Relaxed structures: LaAgSb2

In LaAgSb2, every Ag atom was replaced by Zn, Pd or Au. Each began in the structure of LaAgSb2, and the atoms and the lattice relaxed within its symmetry.

LaAgSb2 (P4/nmm), relaxed in LDA (CP2K):
{"group": "P4/nmm", "origin": 2, "cell": {"a": 4.364, "c": 10.612}, "sites": [["Ag", "2a", 0.25, 0.75, 0], ["La", "2c", 0.25, 0.25, 0.2586], ["Sb", "2b", 0.25, 0.75, 0.5], ["Sb", "2c", 0.25, 0.25, 0.8301]]}

LaZnSb2 (P4/nmm), relaxed in LDA (CP2K):
{"group": "P4/nmm", "origin": 2, "cell": {"a": 4.47, "c": 9.988}, "sites": [["La", "2c", 0.25, 0.25, 0.2598], ["Sb", "2b", 0.25, 0.75, 0.5], ["Sb", "2c", 0.25, 0.25, 0.8413], ["Zn", "2a", 0.25, 0.75, 0]]}

LaPdSb2 (P4/nmm), held on the lattice of LaAgSb2, relaxed in PBEsol (VASP):
{"group": "P4/nmm", "origin": 2, "cell": {"a": 4.374, "c": 10.678}, "sites": [["La", "2c", 0.25, 0.25, 0.2536], ["Pd", "2a", 0.25, 0.75, 0], ["Sb", "2b", 0.25, 0.75, 0.5], ["Sb", "2c", 0.25, 0.25, 0.8545]]}
